Relaxed structures: Mg2Cd2SSe3

Superlattices of Mg2Cd2SSe3 and Mg2Zn2SSe3 were built with (001) interfaces. Each has n planes of Cd and then n of Zn, and n was varied. Indices refer to the conventional cell of the ordered crystal (Cm). Each stands free: its atoms and lattice relaxed, so the two kinds of layer share one in-plane lattice. The two pure crystals are given unstrained, in the same structure.

Mg2Cd2SSe3 (Cm), relaxed in HSE06 (VASP):
{"group": "Cm", "cell": {"a": 15.585, "b": 4.233, "c": 7.333, "beta": 118.06}, "sites": [["Cd", "2a", 0.4941, 0, 0.8295], ["Cd", "2a", 0.498, 0.5, 0.3294], ["Mg", "2a", 0.2523, 0, 0.9093], ["Mg", "2a", 0.257, 0.5, 0.4331], ["S", "2a", 0.307, 0, 0.6408], ["Se", "2a", 0.0646, 0, 0.732], ["Se", "2a", 0.0694, 0.5, 0.2355], ["Se", "2a", 0.306, 0.5, 0.1387]]}

Mg2Cd2SSe3 (Cm), relaxed in PBEsol (VASP):
{"group": "Cm", "cell": {"a": 15.476, "b": 4.216, "c": 7.299, "beta": 118.13}, "sites": [["Cd", "2a", 0.0022, 0, 0.3333], ["Cd", "2a", 0.006, 0.5, 0.842], ["Mg", "2a", 0.2419, 0, 0.9183], ["Mg", "2a", 0.2474, 0.5, 0.4038], ["S", "2a", 0.1926, 0.5, 0.0262], ["Se", "2a", 0.1941, 0, 0.5267], ["Se", "2a", 0.431, 0, 0.0974], ["Se", "2a", 0.4365, 0.5, 0.6041]]}

Mg2Cd2SSe3 (Cm), relaxed in r2SCAN (VASP):
{"group": "Cm", "cell": {"a": 15.581, "b": 4.227, "c": 7.32, "beta": 118.02}, "sites": [["Cd", "2a", 0.4938, 0, 0.1578], ["Cd", "2a", 0.4977, 0.5, 0.6667], ["Mg", "2a", 0.2521, 0, 0.5952], ["Mg", "2a", 0.2574, 0.5, 0.0814], ["S", "2a", 0.3068, 0, 0.9729], ["Se", "2a", 0.0646, 0, 0.3971], ["Se", "2a", 0.07, 0.5, 0.9037], ["Se", "2a", 0.3059, 0.5, 0.4734]]}

Mg2ZnCdSSe3 (Cm), 1 + 1 superlattice, relaxed in HSE06 (VASP):
{"group": "Cm", "cell": {"a": 15.214, "b": 4.154, "c": 7.21, "beta": 117.93}, "sites": [["Cd", "2a", 0.0004, 0, 0.3305], ["Mg", "2a", 0.2381, 0, 0.9134], ["Mg", "2a", 0.2523, 0.5, 0.4081], ["S", "2a", 0.1841, 0.5, 0.0211], ["Se", "2a", 0.1954, 0, 0.5251], ["Se", "2a", 0.4302, 0, 0.0816], ["Se", "2a", 0.4452, 0.5, 0.6279], ["Zn", "2a", 0.0061, 0.5, 0.844]]}

Mg2ZnCdSSe3 (Cm), 1 + 1 superlattice, relaxed in PBEsol (VASP):
{"group": "Cm", "cell": {"a": 15.102, "b": 4.133, "c": 7.17, "beta": 117.86}, "sites": [["Cd", "2a", 0.0002, 0, 0.3301], ["Mg", "2a", 0.2367, 0, 0.9122], ["Mg", "2a", 0.2532, 0.5, 0.4077], ["S", "2a", 0.1829, 0.5, 0.0203], ["Se", "2a", 0.1952, 0, 0.5242], ["Se", "2a", 0.4302, 0, 0.0811], ["Se", "2a", 0.4469, 0.5, 0.631], ["Zn", "2a", 0.0065, 0.5, 0.8451]]}

Mg2ZnCdSSe3 (Cm), 1 + 1 superlattice, relaxed in r2SCAN (VASP):
{"group": "Cm", "cell": {"a": 15.182, "b": 4.143, "c": 7.195, "beta": 117.84}, "sites": [["Cd", "2a", 0.0002, 0, 0.3304], ["Mg", "2a", 0.2377, 0, 0.9126], ["Mg", "2a", 0.2527, 0.5, 0.4083], ["S", "2a", 0.1837, 0.5, 0.021], ["Se", "2a", 0.1953, 0, 0.5246], ["Se", "2a", 0.4298, 0, 0.0799], ["Se", "2a", 0.4456, 0.5, 0.6298], ["Zn", "2a", 0.0068, 0.5, 0.845]]}

Mg2ZnCdSSe3 (Cm), 2 + 2 superlattice, relaxed in HSE06 (VASP):
{"group": "Cm", "cell": {"a": 15.287, "b": 4.146, "c": 14.42, "beta": 118.08}, "sites": [["Cd", "2a", 0.0006, 0, 0.8399], ["Cd", "2a", 0.4941, 0, 0.574], ["Mg", "2a", 0.2479, 0, 0.2939], ["Mg", "2a", 0.2514, 0.5, 0.5355], ["Mg", "2a", 0.2554, 0, 0.8003], ["Mg", "2a", 0.2628, 0.5, 0.0458], ["S", "2a", 0.3042, 0, 0.4838], ["S", "2a", 0.3178, 0, 0.9925], ["Se", "2a", 0.0543, 0, 0.1932], ["Se", "2a", 0.0598, 0.5, 0.4338], ["Se", "2a", 0.0654, 0, 0.7002], ["Se", "2a", 0.0708, 0.5, 0.9662], ["Se", "2a", 0.3059, 0.5, 0.7343], ["Se", "2a", 0.3144, 0.5, 0.2427], ["Zn", "2a", 0.4947, 0, 0.0845], ["Zn", "2a", 0.4972, 0.5, 0.3278]]}

Mg2ZnCdSSe3 (Cm), 2 + 2 superlattice, relaxed in PBEsol (VASP):
{"group": "Cm", "cell": {"a": 15.192, "b": 4.123, "c": 14.341, "beta": 118.1}, "sites": [["Cd", "2a", 0.0007, 0, 0.8402], ["Cd", "2a", 0.4944, 0, 0.5733], ["Mg", "2a", 0.2472, 0, 0.2935], ["Mg", "2a", 0.2521, 0.5, 0.5356], ["Mg", "2a", 0.2557, 0, 0.8008], ["Mg", "2a", 0.2633, 0.5, 0.0461], ["S", "2a", 0.3051, 0, 0.484], ["S", "2a", 0.3187, 0, 0.9932], ["Se", "2a", 0.0527, 0, 0.1924], ["Se", "2a", 0.0594, 0.5, 0.4327], ["Se", "2a", 0.0646, 0, 0.6998], ["Se", "2a", 0.0702, 0.5, 0.9668], ["Se", "2a", 0.3063, 0.5, 0.7343], ["Se", "2a", 0.3151, 0.5, 0.2434], ["Zn", "2a", 0.4941, 0, 0.0845], ["Zn", "2a", 0.4971, 0.5, 0.3278]]}

Mg2ZnCdSSe3 (Cm), 2 + 2 superlattice, relaxed in r2SCAN (VASP):
{"group": "Cm", "cell": {"a": 15.257, "b": 4.134, "c": 14.385, "beta": 118.02}, "sites": [["Cd", "2a", 0.0006, 0, 0.8402], ["Cd", "2a", 0.4939, 0, 0.5732], ["Mg", "2a", 0.2474, 0, 0.2936], ["Mg", "2a", 0.2513, 0.5, 0.5354], ["Mg", "2a", 0.2555, 0, 0.8005], ["Mg", "2a", 0.2632, 0.5, 0.0461], ["S", "2a", 0.304, 0, 0.4835], ["S", "2a", 0.3185, 0, 0.9929], ["Se", "2a", 0.0537, 0, 0.193], ["Se", "2a", 0.0597, 0.5, 0.4327], ["Se", "2a", 0.0656, 0, 0.7004], ["Se", "2a", 0.0713, 0.5, 0.9674], ["Se", "2a", 0.3058, 0.5, 0.7341], ["Se", "2a", 0.3147, 0.5, 0.2432], ["Zn", "2a", 0.4946, 0, 0.0847], ["Zn", "2a", 0.4967, 0.5, 0.3275]]}

Mg2Zn2SSe3 (Cm), relaxed in HSE06 (VASP):
{"group": "Cm", "cell": {"a": 15.011, "b": 4.071, "c": 7.05, "beta": 118.0}, "sites": [["Mg", "2a", 0.2507, 0, 0.5934], ["Mg", "2a", 0.2567, 0.5, 0.081], ["S", "2a", 0.3155, 0, 0.9814], ["Se", "2a", 0.0558, 0, 0.3883], ["Se", "2a", 0.0611, 0.5, 0.8949], ["Se", "2a", 0.3146, 0.5, 0.4822], ["Zn", "2a", 0.4943, 0, 0.1591], ["Zn", "2a", 0.4995, 0.5, 0.668]]}

Mg2Zn2SSe3 (Cm), relaxed in PBEsol (VASP):
{"group": "Cm", "cell": {"a": 14.941, "b": 4.047, "c": 7.002, "beta": 117.9}, "sites": [["Mg", "2a", 0.25, 0, 0.5931], ["Mg", "2a", 0.2568, 0.5, 0.0811], ["S", "2a", 0.3169, 0, 0.9828], ["Se", "2a", 0.0546, 0, 0.3866], ["Se", "2a", 0.0605, 0.5, 0.8942], ["Se", "2a", 0.3158, 0.5, 0.4838], ["Zn", "2a", 0.4941, 0, 0.1583], ["Zn", "2a", 0.4996, 0.5, 0.6683]]}

Mg2Zn2SSe3 (Cm), relaxed in r2SCAN (VASP):
{"group": "Cm", "cell": {"a": 14.984, "b": 4.058, "c": 7.026, "beta": 117.94}, "sites": [["Mg", "2a", 0.2432, 0, 0.9195], ["Mg", "2a", 0.2496, 0.5, 0.4077], ["S", "2a", 0.1838, 0.5, 0.0187], ["Se", "2a", 0.185, 0, 0.5178], ["Se", "2a", 0.439, 0, 0.1047], ["Se", "2a", 0.4446, 0.5, 0.6116], ["Zn", "2a", 0.0008, 0, 0.3311], ["Zn", "2a", 0.0058, 0.5, 0.8407]]}
